Relaxed structures: Ti5Ir3

In Ti5Ir3, one Ir atom in 12 (site 2 of 2) was replaced by Co or Ru. All runs used one cell of 32 atoms, in which the atoms and the lattice relaxed.

Ti5Ir3 (P4/mmm), relaxed in PBEsol:
{"group": "P4/mmm", "cell": {"a": 3.062, "c": 12.65}, "sites": [["Ir", "1b", 0, 0, 0.5], ["Ir", "2h", 0.5, 0.5, 0.1217], ["Ti", "1a", 0, 0, 0], ["Ti", "2g", 0, 0, 0.2461], ["Ti", "2h", 0.5, 0.5, 0.3764]]}

Ti5Ir3 (P4/mmm), relaxed in HSE06:
{"group": "P4/mmm", "cell": {"a": 3.025, "c": 13.143}, "sites": [["Ir", "1b", 0, 0, 0.5], ["Ir", "2h", 0.5, 0.5, 0.1177], ["Ti", "1a", 0, 0, 0], ["Ti", "2g", 0, 0, 0.247], ["Ti", "2h", 0.5, 0.5, 0.3773]]}

Co substituting for Ir (site 2 of 2) in Ti5Ir3 (P4/mmm), 1 in 12, spin-polarized, relaxed in r2SCAN:
{"group": "I4mm", "cell": {"a": 6.13, "c": 25.681}, "sites": [["Co", "2a", 0, 0, 0.3108], ["Ir", "2a", 0, 0, 0.1909], ["Ir", "2a", 0, 0, 0.6904], ["Ir", "2a", 0, 0, 0.8101], ["Ir", "4b", 0, 0.5, 0.1897], ["Ir", "4b", 0, 0.5, 0.3096], ["Ir", "8c", 0.2494, 0.2494, 0.9999], ["Ti", "2a", 0, 0, 0.0615], ["Ti", "2a", 0, 0, 0.4394], ["Ti", "2a", 0, 0, 0.5616], ["Ti", "2a", 0, 0, 0.9373], ["Ti", "4b", 0, 0.5, 0.0615], ["Ti", "4b", 0, 0.5, 0.438], ["Ti", "8c", 0.2463, 0.2463, 0.372], ["Ti", "8c", 0.2465, 0.2465, 0.251], ["Ti", "8c", 0.2496, 0.2496, 0.6272]]}

Co substituting for Ir (site 2 of 2) in Ti5Ir3 (P4/mmm), 1 in 12, spin-polarized, relaxed in PBEsol:
{"group": "I4mm", "cell": {"a": 6.103, "c": 25.33}, "sites": [["Co", "2a", 0, 0, 0.3097], ["Ir", "2a", 0, 0, 0.1901], ["Ir", "2a", 0, 0, 0.6899], ["Ir", "2a", 0, 0, 0.8107], ["Ir", "4b", 0, 0.5, 0.1894], ["Ir", "4b", 0, 0.5, 0.3105], ["Ir", "8c", 0.2495, 0.2495, 0.9999], ["Ti", "2a", 0, 0, 0.0617], ["Ti", "2a", 0, 0, 0.4392], ["Ti", "2a", 0, 0, 0.5619], ["Ti", "2a", 0, 0, 0.9371], ["Ti", "4b", 0, 0.5, 0.0618], ["Ti", "4b", 0, 0.5, 0.4378], ["Ti", "8c", 0.2467, 0.2467, 0.251], ["Ti", "8c", 0.2467, 0.2467, 0.3721], ["Ti", "8c", 0.2498, 0.2498, 0.6271]]}

Ru substituting for Ir (site 2 of 2) in Ti5Ir3 (P4/mmm), 1 in 12, relaxed in r2SCAN:
{"group": "I4mm", "cell": {"a": 6.13, "c": 25.731}, "sites": [["Ir", "2a", 0, 0, 0.1897], ["Ir", "2a", 0, 0, 0.6902], ["Ir", "2a", 0, 0, 0.8102], ["Ir", "4b", 0, 0.5, 0.1899], ["Ir", "4b", 0, 0.5, 0.3103], ["Ir", "8c", 0.2498, 0.2498, 0.9999], ["Ru", "2a", 0, 0, 0.3096], ["Ti", "2a", 0, 0, 0.0615], ["Ti", "2a", 0, 0, 0.4386], ["Ti", "2a", 0, 0, 0.5615], ["Ti", "2a", 0, 0, 0.938], ["Ti", "4b", 0, 0.5, 0.0616], ["Ti", "4b", 0, 0.5, 0.4382], ["Ti", "8c", 0.2484, 0.2484, 0.2505], ["Ti", "8c", 0.2487, 0.2487, 0.3728], ["Ti", "8c", 0.2499, 0.2499, 0.627]]}

Ru substituting for Ir (site 2 of 2) in Ti5Ir3 (P4/mmm), 1 in 12, relaxed in PBEsol:
{"group": "I4mm", "cell": {"a": 6.109, "c": 25.361}, "sites": [["Ir", "2a", 0, 0, 0.189], ["Ir", "2a", 0, 0, 0.6895], ["Ir", "2a", 0, 0, 0.8108], ["Ir", "4b", 0, 0.5, 0.1893], ["Ir", "4b", 0, 0.5, 0.311], ["Ir", "8c", 0.2498, 0.2498, 0.9999], ["Ru", "2a", 0, 0, 0.3103], ["Ti", "2a", 0, 0, 0.0616], ["Ti", "2a", 0, 0, 0.4386], ["Ti", "2a", 0, 0, 0.5617], ["Ti", "2a", 0, 0, 0.9378], ["Ti", "4b", 0, 0.5, 0.0617], ["Ti", "4b", 0, 0.5, 0.4381], ["Ti", "8c", 0.2484, 0.2484, 0.2504], ["Ti", "8c", 0.2487, 0.2487, 0.3729], ["Ti", "8c", 0.25, 0.25, 0.6269]]}

Ru substituting for Ir (site 2 of 2) in Ti5Ir3 (P4/mmm), 1 in 12, relaxed in HSE06:
{"group": "I4mm", "cell": {"a": 6.065, "c": 26.069}, "sites": [["Ir", "2a", 0, 0, 0.191], ["Ir", "2a", 0, 0, 0.6915], ["Ir", "2a", 0, 0, 0.8089], ["Ir", "4b", 0, 0.5, 0.1913], ["Ir", "4b", 0, 0.5, 0.3089], ["Ir", "8c", 0.2498, 0.2498, 0.9998], ["Ru", "2a", 0, 0, 0.3085], ["Ti", "2a", 0, 0, 0.0615], ["Ti", "2a", 0, 0, 0.4385], ["Ti", "2a", 0, 0, 0.5614], ["Ti", "2a", 0, 0, 0.9379], ["Ti", "4b", 0, 0.5, 0.0614], ["Ti", "4b", 0, 0.5, 0.4382], ["Ti", "8c", 0.2482, 0.2482, 0.2508], ["Ti", "8c", 0.2483, 0.2483, 0.373], ["Ti", "8c", 0.2498, 0.2498, 0.6267]]}
